Relaxed structures: CoPd2Al3

In CoPd2Al3, a fraction x of the Co atoms was replaced by Ru. Every composition used one cell of 12 atoms with 2 of these sites, and the atoms and the lattice relaxed.

CoPd2Al3 (P4/mmm), spin-polarized, relaxed in LDA (VASP):
{"group": "P4/mmm", "cell": {"a": 2.877, "c": 9.327}, "sites": [["Al", "1d", 0.5, 0.5, 0.5], ["Al", "2h", 0.5, 0.5, 0.1466], ["Co", "1a", 0, 0, 0], ["Pd", "2g", 0, 0, 0.3219]]}

CoPd2Al3 (P4/mmm), spin-polarized, relaxed in BEEF-vdW (VASP):
{"group": "P4/mmm", "cell": {"a": 2.944, "c": 9.509}, "sites": [["Al", "1d", 0.5, 0.5, 0.5], ["Al", "2h", 0.5, 0.5, 0.1459], ["Co", "1a", 0, 0, 0], ["Pd", "2g", 0, 0, 0.3226]]}

CoPd2Al3 (P4/mmm), spin-polarized, relaxed in HISS (our DFT code) (doubtful):
{"group": "P4/mmm", "cell": {"a": 3.034, "c": 8.848}, "sites": [["Al", "1d", 0.5, 0.5, 0.5], ["Al", "2h", 0.5, 0.5, 0.1548], ["Co", "1a", 0, 0, 0], ["Pd", "2g", 0, 0, 0.3314]]}

CoRuPd4Al6 (I4/mmm), relaxed in PBEsol (our DFT code):
{"group": "I4/mmm", "cell": {"a": 4.133, "c": 18.93}, "sites": [["Al", "4d", 0, 0.5, 0.25], ["Al", "8g", 0, 0.5, 0.0757], ["Co", "2b", 0, 0, 0.5], ["Pd", "4e", 0, 0, 0.1615], ["Pd", "4e", 0, 0, 0.336], ["Ru", "2a", 0, 0, 0]]}

CoRuPd4Al6 (I4/mmm), relaxed in LDA (VASP):
{"group": "I4/mmm", "cell": {"a": 4.104, "c": 18.824}, "sites": [["Al", "4d", 0, 0.5, 0.25], ["Al", "8g", 0, 0.5, 0.0757], ["Co", "2b", 0, 0, 0.5], ["Pd", "4e", 0, 0, 0.1614], ["Pd", "4e", 0, 0, 0.336], ["Ru", "2a", 0, 0, 0]]}

CoRuPd4Al6 (I4/mmm), relaxed in BEEF-vdW (VASP):
{"group": "I4/mmm", "cell": {"a": 4.188, "c": 19.217}, "sites": [["Al", "4d", 0, 0.5, 0.25], ["Al", "8g", 0, 0.5, 0.0753], ["Co", "2b", 0, 0, 0.5], ["Pd", "4e", 0, 0, 0.1614], ["Pd", "4e", 0, 0, 0.3361], ["Ru", "2a", 0, 0, 0]]}

CoRuPd4Al6 (I4/mmm), relaxed in r2SCAN+rVV10 (our DFT code) (doubtful: the cells may be in different spin or electronic states, so their differences needn't come from the stated change):
{"group": "I4/mmm", "cell": {"a": 4.134, "c": 18.919}, "sites": [["Al", "4d", 0, 0.5, 0.25], ["Al", "8g", 0, 0.5, 0.0756], ["Co", "2b", 0, 0, 0.5], ["Pd", "4e", 0, 0, 0.1617], ["Pd", "4e", 0, 0, 0.3364], ["Ru", "2a", 0, 0, 0]]}

CoRuPd4Al6 (I4/mmm), relaxed in HISS (our DFT code) (doubtful: the cells may be in different spin or electronic states, so their differences needn't come from the stated change):
{"group": "I4/mmm", "cell": {"a": 4.126, "c": 18.96}, "sites": [["Al", "4d", 0, 0.5, 0.25], ["Al", "8g", 0, 0.5, 0.0742], ["Co", "2b", 0, 0, 0.5], ["Pd", "4e", 0, 0, 0.1598], ["Pd", "4e", 0, 0, 0.3351], ["Ru", "2a", 0, 0, 0]]}

CoRuPd4Al6 (I4/mmm), relaxed in HSE06 (our DFT code) (doubtful: the cells may be in different spin or electronic states, so their differences needn't come from the stated change):
{"group": "I4/mmm", "cell": {"a": 4.135, "c": 19.019}, "sites": [["Al", "4d", 0, 0.5, 0.25], ["Al", "8g", 0, 0.5, 0.0747], ["Co", "2b", 0, 0, 0.5], ["Pd", "4e", 0, 0, 0.1602], ["Pd", "4e", 0, 0, 0.3356], ["Ru", "2a", 0, 0, 0]]}

RuPd2Al3 (P4/mmm), relaxed in r2SCAN (our DFT code):
{"group": "P4/mmm", "cell": {"a": 3.071, "c": 8.794}, "sites": [["Al", "1d", 0.5, 0.5, 0.5], ["Al", "2h", 0.5, 0.5, 0.1558], ["Pd", "2g", 0, 0, 0.3359], ["Ru", "1a", 0, 0, 0]]}

RuPd2Al3 (P4/mmm), relaxed in PBEsol (our DFT code):
{"group": "P4/mmm", "cell": {"a": 3.065, "c": 8.759}, "sites": [["Al", "1d", 0.5, 0.5, 0.5], ["Al", "2h", 0.5, 0.5, 0.1563], ["Pd", "2g", 0, 0, 0.3358], ["Ru", "1a", 0, 0, 0]]}

RuPd2Al3 (P4/mmm), relaxed in LDA (VASP):
{"group": "P4/mmm", "cell": {"a": 3.048, "c": 8.695}, "sites": [["Al", "1d", 0.5, 0.5, 0.5], ["Al", "2h", 0.5, 0.5, 0.1567], ["Pd", "2g", 0, 0, 0.3359], ["Ru", "1a", 0, 0, 0]]}

RuPd2Al3 (P4/mmm), relaxed in r2SCAN+rVV10 (our DFT code):
{"group": "P4/mmm", "cell": {"a": 3.064, "c": 8.771}, "sites": [["Al", "1d", 0.5, 0.5, 0.5], ["Al", "2h", 0.5, 0.5, 0.156], ["Pd", "2g", 0, 0, 0.3358], ["Ru", "1a", 0, 0, 0]]}

RuPd2Al3 (P4/mmm), relaxed in HISS (our DFT code):
{"group": "P4/mmm", "cell": {"a": 3.059, "c": 8.762}, "sites": [["Al", "1d", 0.5, 0.5, 0.5], ["Al", "2h", 0.5, 0.5, 0.1538], ["Pd", "2g", 0, 0, 0.3361], ["Ru", "1a", 0, 0, 0]]}

RuPd2Al3 (P4/mmm), relaxed in HSE06 (our DFT code):
{"group": "P4/mmm", "cell": {"a": 3.068, "c": 8.777}, "sites": [["Al", "1d", 0.5, 0.5, 0.5], ["Al", "2h", 0.5, 0.5, 0.1545], ["Pd", "2g", 0, 0, 0.3361], ["Ru", "1a", 0, 0, 0]]}
